Relaxed structures: C12H12Cl4AuN2

Hydrostatic pressure was applied to C12H12Cl4AuN2. The atoms and the lattice relaxed at each pressure.

C12H12Cl4AuN2 (P-1), at 0.5 GPa, relaxed in r2SCAN+D3(BJ):
{"group": "P-1", "cell": {"a": 6.649, "b": 7.272, "c": 8.22, "alpha": 69.43, "beta": 71.8, "gamma": 74.95}, "sites": [["Au", "1h", 0.5, 0.5, 0.5], ["C", "2i", 0.046, 0.4059, 0.0351], ["C", "2i", 0.1169, 0.2933, 0.7634], ["C", "2i", 0.1296, 0.2584, 0.9396], ["C", "2i", 0.1986, 0.1434, 0.6837], ["C", "2i", 0.2261, 0.0686, 0.0278], ["C", "2i", 0.3062, 0.924, 0.942], ["Cl", "2i", 0.2237, 0.8011, 0.4865], ["Cl", "2i", 0.4146, 0.4481, 0.2556], ["H", "2i", 0.0391, 0.4338, 0.6896], ["H", "2i", 0.0602, 0.3553, 0.1724], ["H", "2i", 0.1919, 0.1587, 0.5501], ["H", "2i", 0.2355, 0.0323, 0.1651], ["H", "2i", 0.3485, 0.8539, 0.7128], ["H", "2i", 0.3798, 0.774, 0.0032], ["N", "2i", 0.2908, 0.9653, 0.7735]]}

C12H12Cl4AuN2 (P-1), at 0.5 GPa, relaxed in rVV10:
{"group": "P-1", "cell": {"a": 6.684, "b": 7.361, "c": 8.257, "alpha": 68.61, "beta": 71.27, "gamma": 73.98}, "sites": [["Au", "1h", 0.5, 0.5, 0.5], ["C", "2i", 0.0466, 0.4051, 0.0352], ["C", "2i", 0.1159, 0.2958, 0.7625], ["C", "2i", 0.1297, 0.2584, 0.9396], ["C", "2i", 0.1978, 0.147, 0.6818], ["C", "2i", 0.2277, 0.067, 0.028], ["C", "2i", 0.3084, 0.9232, 0.9416], ["Cl", "2i", 0.2158, 0.8078, 0.488], ["Cl", "2i", 0.4125, 0.4499, 0.2534], ["H", "2i", 0.0359, 0.4375, 0.6891], ["H", "2i", 0.0619, 0.3526, 0.1733], ["H", "2i", 0.1897, 0.1646, 0.5476], ["H", "2i", 0.2375, 0.0284, 0.1662], ["H", "2i", 0.3495, 0.8558, 0.7107], ["H", "2i", 0.3829, 0.7721, 0.0033], ["N", "2i", 0.292, 0.967, 0.7718]]}

C12H12Cl4AuN2 (P-1), at 1 GPa, relaxed in r2SCAN+D3(BJ):
{"group": "P-1", "cell": {"a": 6.551, "b": 7.277, "c": 8.134, "alpha": 69.65, "beta": 71.46, "gamma": 75.22}, "sites": [["Au", "1h", 0.5, 0.5, 0.5], ["C", "2i", 0.0447, 0.406, 0.0361], ["C", "2i", 0.1189, 0.2919, 0.7617], ["C", "2i", 0.1297, 0.2583, 0.9399], ["C", "2i", 0.2023, 0.1415, 0.6816], ["C", "2i", 0.2253, 0.0696, 0.0297], ["C", "2i", 0.3068, 0.9244, 0.9435], ["Cl", "2i", 0.222, 0.8008, 0.4863], ["Cl", "2i", 0.414, 0.4483, 0.253], ["H", "2i", 0.0404, 0.4312, 0.6872], ["H", "2i", 0.0557, 0.3561, 0.1754], ["H", "2i", 0.1971, 0.1558, 0.5465], ["H", "2i", 0.2327, 0.0346, 0.1686], ["H", "2i", 0.352, 0.8525, 0.7123], ["H", "2i", 0.3795, 0.775, 0.006], ["N", "2i", 0.2938, 0.9644, 0.773]]}

C12H12Cl4AuN2 (P-1), at 1 GPa, relaxed in rVV10:
{"group": "P-1", "cell": {"a": 6.603, "b": 7.319, "c": 8.205, "alpha": 68.63, "beta": 71.17, "gamma": 74.55}, "sites": [["Au", "1h", 0.5, 0.5, 0.5], ["C", "2i", 0.0453, 0.4047, 0.0359], ["C", "2i", 0.116, 0.2952, 0.7613], ["C", "2i", 0.1295, 0.258, 0.9395], ["C", "2i", 0.1994, 0.1462, 0.68], ["C", "2i", 0.2281, 0.0669, 0.0284], ["C", "2i", 0.3102, 0.923, 0.9413], ["Cl", "2i", 0.2157, 0.8078, 0.4872], ["Cl", "2i", 0.4113, 0.4495, 0.2519], ["H", "2i", 0.0342, 0.4363, 0.688], ["H", "2i", 0.0578, 0.3516, 0.1756], ["H", "2i", 0.1916, 0.1634, 0.5451], ["H", "2i", 0.2373, 0.0286, 0.1676], ["H", "2i", 0.3527, 0.8551, 0.7092], ["H", "2i", 0.3851, 0.772, 0.0034], ["N", "2i", 0.2945, 0.9665, 0.7705]]}

C12H12Cl4AuN2 (P-1), at 1.5 GPa, relaxed in r2SCAN+D3(BJ):
{"group": "P-1", "cell": {"a": 6.47, "b": 7.293, "c": 8.05, "alpha": 69.85, "beta": 71.03, "gamma": 75.31}, "sites": [["Au", "1h", 0.5, 0.5, 0.5], ["C", "2i", 0.0437, 0.4063, 0.037], ["C", "2i", 0.1207, 0.2905, 0.7599], ["C", "2i", 0.1297, 0.2583, 0.94], ["C", "2i", 0.2056, 0.1397, 0.6794], ["C", "2i", 0.2244, 0.0707, 0.0314], ["C", "2i", 0.307, 0.9249, 0.9449], ["Cl", "2i", 0.2203, 0.8005, 0.486], ["Cl", "2i", 0.4141, 0.4487, 0.2505], ["H", "2i", 0.0415, 0.4286, 0.6846], ["H", "2i", 0.0522, 0.3573, 0.1781], ["H", "2i", 0.202, 0.153, 0.5429], ["H", "2i", 0.23, 0.037, 0.1719], ["H", "2i", 0.3549, 0.8513, 0.7116], ["H", "2i", 0.3788, 0.7761, 0.0086], ["N", "2i", 0.2963, 0.9637, 0.7724]]}

C12H12Cl4AuN2 (P-1), at 1.5 GPa, relaxed in rVV10:
{"group": "P-1", "cell": {"a": 6.528, "b": 7.308, "c": 8.15, "alpha": 68.72, "beta": 70.87, "gamma": 74.82}, "sites": [["Au", "1h", 0.5, 0.5, 0.5], ["C", "2i", 0.0448, 0.4047, 0.0364], ["C", "2i", 0.1168, 0.2946, 0.76], ["C", "2i", 0.1295, 0.258, 0.9393], ["C", "2i", 0.2013, 0.1454, 0.6782], ["C", "2i", 0.228, 0.0672, 0.0289], ["C", "2i", 0.3109, 0.9231, 0.9414], ["Cl", "2i", 0.2151, 0.8079, 0.4867], ["Cl", "2i", 0.4116, 0.4501, 0.2496], ["H", "2i", 0.034, 0.4351, 0.6865], ["H", "2i", 0.056, 0.3519, 0.1772], ["H", "2i", 0.1943, 0.1622, 0.5423], ["H", "2i", 0.2363, 0.0295, 0.1691], ["H", "2i", 0.3548, 0.8544, 0.7079], ["H", "2i", 0.3856, 0.7722, 0.004], ["N", "2i", 0.2963, 0.9662, 0.7694]]}

C12H12Cl4AuN2 (P-1), at 2 GPa, relaxed in r2SCAN+D3(BJ):
{"group": "P-1", "cell": {"a": 6.441, "b": 7.222, "c": 8.075, "alpha": 69.11, "beta": 70.5, "gamma": 75.51}, "sites": [["Au", "1h", 0.5, 0.5, 0.5], ["C", "2i", 0.0462, 0.4056, 0.0356], ["C", "2i", 0.1168, 0.294, 0.7585], ["C", "2i", 0.1303, 0.2586, 0.9375], ["C", "2i", 0.2004, 0.1439, 0.6766], ["C", "2i", 0.2286, 0.0687, 0.0263], ["C", "2i", 0.3101, 0.9239, 0.9385], ["Cl", "2i", 0.2218, 0.8037, 0.4841], ["Cl", "2i", 0.4163, 0.451, 0.2495], ["H", "2i", 0.035, 0.4339, 0.6853], ["H", "2i", 0.0606, 0.3546, 0.1752], ["H", "2i", 0.1935, 0.1593, 0.5409], ["H", "2i", 0.2374, 0.0323, 0.1662], ["H", "2i", 0.3518, 0.854, 0.7053], ["H", "2i", 0.3844, 0.7735, 0.0001], ["N", "2i", 0.2947, 0.9658, 0.7671]]}

C12H12Cl4AuN2 (P-1), at 2 GPa, relaxed in rVV10:
{"group": "P-1", "cell": {"a": 6.479, "b": 7.295, "c": 8.12, "alpha": 68.46, "beta": 70.22, "gamma": 74.84}, "sites": [["Au", "1h", 0.5, 0.5, 0.5], ["C", "2i", 0.0464, 0.4049, 0.0358], ["C", "2i", 0.1159, 0.2957, 0.7582], ["C", "2i", 0.1301, 0.2584, 0.9379], ["C", "2i", 0.2002, 0.1467, 0.6755], ["C", "2i", 0.2296, 0.0674, 0.0269], ["C", "2i", 0.3122, 0.9234, 0.9385], ["Cl", "2i", 0.215, 0.8093, 0.4858], ["Cl", "2i", 0.4146, 0.4522, 0.2472], ["H", "2i", 0.0319, 0.4364, 0.6855], ["H", "2i", 0.0614, 0.3523, 0.1761], ["H", "2i", 0.1925, 0.164, 0.5392], ["H", "2i", 0.2385, 0.0291, 0.1675], ["H", "2i", 0.354, 0.8554, 0.7041], ["H", "2i", 0.3873, 0.7721, 0.0007], ["N", "2i", 0.2964, 0.9672, 0.7661]]}
